Relaxed structures: In3Ga5Se4S4

In In3Ga5Se4S4, one Se atom in 12 (site 4 of 4) was replaced by I or Bi. All runs used one cell of 48 atoms, in which the atoms and the lattice relaxed.

In3Ga5Se4S4 (P3m1), relaxed in r2SCAN+rVV10:
{"group": "P3m1", "cell": {"a": 3.76, "c": 32.363}, "sites": [["Ga", "1a", 0, 0, 0.9555], ["Ga", "1c", "2/3", "1/3", 0.2089], ["Ga", "1c", "2/3", "1/3", 0.2843], ["Ga", "1c", "2/3", "1/3", 0.7155], ["Ga", "1c", "2/3", "1/3", 0.7908], ["In", "1a", 0, 0, 0.0363], ["In", "1a", 0, 0, 0.457], ["In", "1a", 0, 0, 0.5426], ["S", "1b", "1/3", "2/3", 0.1784], ["S", "1b", "1/3", "2/3", 0.3148], ["S", "1b", "1/3", "2/3", 0.685], ["S", "1c", "2/3", "1/3", 0.9247], ["Se", "1b", "1/3", "2/3", 0.8265], ["Se", "1c", "2/3", "1/3", 0.0798], ["Se", "1c", "2/3", "1/3", 0.4134], ["Se", "1c", "2/3", "1/3", 0.5862]]}

I substituting for Se (site 4 of 4) in In3Ga5Se4S4 (P3m1), 1 in 12, relaxed in r2SCAN+D3(BJ):
{"group": "P31m", "cell": {"a": 6.556, "c": 32.371}, "sites": [["Ga", "3c", 0, 0.3332, 0.0425], ["Ga", "3c", 0, 0.6303, 0.2128], ["Ga", "3c", 0, 0.6622, 0.2882], ["Ga", "3c", 0, 0.6667, 0.7906], ["Ga", "3c", 0, 0.6667, 0.7152], ["I", "1a", 0, 0, 0.1706], ["In", "3c", 0, 0.3333, 0.9617], ["In", "3c", 0, 0.3334, 0.5436], ["In", "3c", 0, 0.3335, 0.4579], ["S", "1a", 0, 0, 0.3145], ["S", "1a", 0, 0, 0.6853], ["S", "1a", 0, 0, 0.8205], ["S", "2b", "1/3", "2/3", 0.3178], ["S", "2b", "1/3", "2/3", 0.6853], ["S", "2b", "1/3", "2/3", 0.8205], ["S", "3c", 0, 0.6663, 0.073], ["Se", "2b", "1/3", "2/3", 0.1727], ["Se", "3c", 0, 0.6667, 0.9188], ["Se", "3c", 0, 0.6667, 0.5866], ["Se", "3c", 0, 0.6669, 0.4147]]}

I substituting for Se (site 4 of 4) in In3Ga5Se4S4 (P3m1), 1 in 12, relaxed in rVV10:
{"group": "P31m", "cell": {"a": 6.705, "c": 32.236}, "sites": [["Ga", "3c", 0, 0.3332, 0.0432], ["Ga", "3c", 0, 0.6292, 0.2118], ["Ga", "3c", 0, 0.6628, 0.2892], ["Ga", "3c", 0, 0.6667, 0.7916], ["Ga", "3c", 0, 0.6667, 0.7144], ["I", "1a", 0, 0, 0.169], ["In", "3c", 0, 0.3333, 0.9605], ["In", "3c", 0, 0.3334, 0.5447], ["In", "3c", 0, 0.3335, 0.4572], ["S", "1a", 0, 0, 0.3165], ["S", "1a", 0, 0, 0.6839], ["S", "1a", 0, 0, 0.8221], ["S", "2b", "1/3", "2/3", 0.3194], ["S", "2b", "1/3", "2/3", 0.6839], ["S", "2b", "1/3", "2/3", 0.8221], ["S", "3c", 0, 0.6661, 0.0745], ["Se", "2b", "1/3", "2/3", 0.1704], ["Se", "3c", 0, 0.6667, 0.9169], ["Se", "3c", 0, 0.6667, 0.5885], ["Se", "3c", 0, 0.667, 0.4131]]}

I substituting for Se (site 4 of 4) in In3Ga5Se4S4 (P3m1), 1 in 12, relaxed in r2SCAN+rVV10:
{"group": "P31m", "cell": {"a": 6.556, "c": 32.351}, "sites": [["Ga", "3c", 0, 0.3332, 0.0426], ["Ga", "3c", 0, 0.6301, 0.2127], ["Ga", "3c", 0, 0.6621, 0.2883], ["Ga", "3c", 0, 0.6667, 0.7906], ["Ga", "3c", 0, 0.6667, 0.7151], ["I", "1a", 0, 0, 0.1705], ["In", "3c", 0, 0.3333, 0.9617], ["In", "3c", 0, 0.3334, 0.5436], ["In", "3c", 0, 0.3335, 0.4578], ["S", "1a", 0, 0, 0.3147], ["S", "1a", 0, 0, 0.6851], ["S", "1a", 0, 0, 0.8207], ["S", "2b", "1/3", "2/3", 0.318], ["S", "2b", "1/3", "2/3", 0.6851], ["S", "2b", "1/3", "2/3", 0.8207], ["S", "3c", 0, 0.6663, 0.0733], ["Se", "2b", "1/3", "2/3", 0.1724], ["Se", "3c", 0, 0.6667, 0.9187], ["Se", "3c", 0, 0.6667, 0.5867], ["Se", "3c", 0, 0.6669, 0.4145]]}

Bi substituting for Se (site 4 of 4) in In3Ga5Se4S4 (P3m1), 1 in 12, relaxed in r2SCAN+D3(BJ):
{"group": "P31m", "cell": {"a": 6.559, "c": 32.223}, "sites": [["Bi", "1a", 0, 0, 0.1643], ["Ga", "3c", 0, 0.3328, 0.0437], ["Ga", "3c", 0, 0.6661, 0.211], ["Ga", "3c", 0, 0.6662, 0.2868], ["Ga", "3c", 0, 0.6667, 0.7908], ["Ga", "3c", 0, 0.6667, 0.715], ["In", "3c", 0, 0.3328, 0.9626], ["In", "3c", 0, 0.3334, 0.543], ["In", "3c", 0, 0.3334, 0.457], ["S", "1a", 0, 0, 0.317], ["S", "1a", 0, 0, 0.685], ["S", "1a", 0, 0, 0.8208], ["S", "2b", "1/3", "2/3", 0.3172], ["S", "2b", "1/3", "2/3", 0.685], ["S", "2b", "1/3", "2/3", 0.8208], ["S", "3c", 0, 0.666, 0.0741], ["Se", "2b", "1/3", "2/3", 0.178], ["Se", "3c", 0, 0.6662, 0.9195], ["Se", "3c", 0, 0.6667, 0.4139], ["Se", "3c", 0, 0.6667, 0.5863]]}

Bi substituting for Se (site 4 of 4) in In3Ga5Se4S4 (P3m1), 1 in 12, relaxed in rVV10:
{"group": "P31m", "cell": {"a": 6.718, "c": 32.027}, "sites": [["Bi", "1a", 0, 0, 0.1622], ["Ga", "3c", 0, 0.3331, 0.0442], ["Ga", "3c", 0, 0.6659, 0.2884], ["Ga", "3c", 0, 0.6667, 0.7138], ["Ga", "3c", 0, 0.6667, 0.7916], ["Ga", "3c", 0, 0.6672, 0.2104], ["In", "3c", 0, 0.3327, 0.961], ["In", "3c", 0, 0.3334, 0.5443], ["In", "3c", 0, 0.3334, 0.4562], ["S", "1a", 0, 0, 0.3193], ["S", "1a", 0, 0, 0.6833], ["S", "1a", 0, 0, 0.8222], ["S", "2b", "1/3", "2/3", 0.3197], ["S", "2b", "1/3", "2/3", 0.6833], ["S", "2b", "1/3", "2/3", 0.8221], ["S", "3c", 0, 0.6663, 0.0753], ["Se", "2b", "1/3", "2/3", 0.1768], ["Se", "3c", 0, 0.6661, 0.9172], ["Se", "3c", 0, 0.6667, 0.5883], ["Se", "3c", 0, 0.6667, 0.4123]]}

Bi substituting for Se (site 4 of 4) in In3Ga5Se4S4 (P3m1), 1 in 12, relaxed in r2SCAN+rVV10:
{"group": "P31m", "cell": {"a": 6.559, "c": 32.196}, "sites": [["Bi", "1a", 0, 0, 0.1642], ["Ga", "3c", 0, 0.3327, 0.0439], ["Ga", "3c", 0, 0.6655, 0.2109], ["Ga", "3c", 0, 0.6659, 0.2868], ["Ga", "3c", 0, 0.6667, 0.7908], ["Ga", "3c", 0, 0.6667, 0.7149], ["In", "3c", 0, 0.3327, 0.9627], ["In", "3c", 0, 0.3334, 0.543], ["In", "3c", 0, 0.3334, 0.4568], ["S", "1a", 0, 0, 0.317], ["S", "1a", 0, 0, 0.6848], ["S", "1a", 0, 0, 0.821], ["S", "2b", "1/3", "2/3", 0.3174], ["S", "2b", "1/3", "2/3", 0.6848], ["S", "2b", "1/3", "2/3", 0.821], ["S", "3c", 0, 0.666, 0.0745], ["Se", "2b", "1/3", "2/3", 0.1777], ["Se", "3c", 0, 0.6662, 0.9195], ["Se", "3c", 0, 0.6667, 0.5864], ["Se", "3c", 0, 0.6667, 0.4136]]}
